Relaxed structures: Pb2BiTaO6

In Pb2BiTaO6, every Pb atom was replaced by Ca or Ba. Each began in the structure of Pb2BiTaO6, and the atoms and the lattice relaxed within its symmetry.

Pb2BiTaO6 (P4/mmm), unstable to distortion according to a learned potential, relaxed in PBE (GPAW):
{"group": "P4/mmm", "cell": {"a": 4.266, "c": 8.578}, "sites": [["Bi", "1c", 0.5, 0.5, 0], ["O", "2e", 0, 0.5, 0.5], ["O", "2f", 0, 0.5, 0], ["O", "2h", 0.5, 0.5, 0.2737], ["Pb", "2g", 0, 0, 0.2432], ["Ta", "1d", 0.5, 0.5, 0.5]]}

Ba2BiTaO6 (P4/mmm), held on the lattice of Pb2BiTaO6, relaxed in r2SCAN (VASP):
{"group": "P4/mmm", "cell": {"a": 4.236, "c": 8.504}, "sites": [["Ba", "2g", 0, 0, 0.2474], ["Bi", "1c", 0.5, 0.5, 0], ["O", "2e", 0, 0.5, 0.5], ["O", "2f", 0, 0.5, 0], ["O", "2h", 0.5, 0.5, 0.2747], ["Ta", "1d", 0.5, 0.5, 0.5]]}

Ba2BiTaO6 (P4/mmm), held on the lattice of Pb2BiTaO6, relaxed in PBE (GPAW):
{"group": "P4/mmm", "cell": {"a": 4.265, "c": 8.578}, "sites": [["Ba", "2g", 0, 0, 0.2474], ["Bi", "1c", 0.5, 0.5, 0], ["O", "2e", 0, 0.5, 0.5], ["O", "2f", 0, 0.5, 0], ["O", "2h", 0.5, 0.5, 0.2751], ["Ta", "1d", 0.5, 0.5, 0.5]]}
